Relaxed structures: Si3N4

One point defect at a time was put into Si3N4: N vacancy (site 2 of 2); Si interstitial. The perfect cell has 28 atoms. Its lattice was held, and the atoms relaxed.

A neutral Si interstitial in Si3N4 (P63/m), 28-atom cell, relaxed in PBE (Quantum ESPRESSO):
29
Lattice="0 0 5.8543 7.6651 0 0 -3.8325 6.6381 0" pbc="T T T"
Si 3.452 6.54 0.103
Si 2.239 1.542 0.722
N -1.143 2.443 0.717
Si 4.137 3.815 0.704
N 2.511 4.697 0.667
N -1.438 6.43 0.711
Si 5.353 1.089 0.811
N 3.864 2.129 0.751
N 1.369 2.015 2.168
Si -0.232 2.728 2.176
N 0.004 4.444 2.18
N 4.861 4.441 2.17
Si 1.601 5.114 2.178
Si -1.391 5.489 2.183
N 5.092 0.174 2.283
Si 2.188 1.552 3.649
N -1.046 2.188 3.637
Si 4.053 3.915 3.629
N 2.446 4.595 3.598
N -1.488 6.447 3.646
Si 5.186 1.166 3.673
N 3.802 2.202 3.669
Si 1.585 5.047 5.028
N 5.262 0.178 5.123
N 1.393 2.089 5.128
Si -0.255 2.754 5.102
N 4.929 4.304 5.081
N -0.021 4.467 5.066
Si -1.443 5.487 5.095
